Relaxed structures: W7Mo

In W7Mo, a fraction x of the Mo atoms was replaced by Ta. Every composition used one cell of 16 atoms with 2 of these sites, and the atoms and the lattice relaxed.

W7Mo (P-4m2), relaxed in r2SCAN (VASP):
{"group": "P-4m2", "cell": {"a": 5.065, "c": 5.043}, "sites": [["Mo", "1d", 0, 0, 0.5], ["W", "1a", 0, 0, 0], ["W", "2g", 0, 0.5, 0.7494], ["W", "4k", 0.2501, 0.5, 0.2492]]}

W14TaMo (I-42m), relaxed in r2SCAN (VASP):
{"group": "I-42m", "cell": {"a": 7.175, "c": 10.131}, "sites": [["Mo", "2a", 0, 0, 0], ["Ta", "2b", 0, 0, 0.5], ["W", "4e", 0, 0, 0.2462], ["W", "8i", 0.2484, 0.2484, 0.1259], ["W", "16j", 0.1245, 0.3746, 0.3754]]}

W14TaMo (I-42m), relaxed in PBE (GPAW):
{"group": "I-42m", "cell": {"a": 7.198, "c": 10.164}, "sites": [["Mo", "2a", 0, 0, 0], ["Ta", "2b", 0, 0, 0.5], ["W", "4e", 0, 0, 0.2461], ["W", "8i", 0.2484, 0.2484, 0.1259], ["W", "16j", 0.1245, 0.3746, 0.3754]]}

W7Ta (P-4m2), relaxed in PBE (GPAW):
{"group": "P-4m2", "cell": {"a": 5.099, "c": 5.103}, "sites": [["Ta", "1d", 0, 0, 0.5], ["W", "1a", 0, 0, 0], ["W", "2g", 0, 0.5, 0.7549], ["W", "4k", 0.2502, 0.5, 0.253]]}
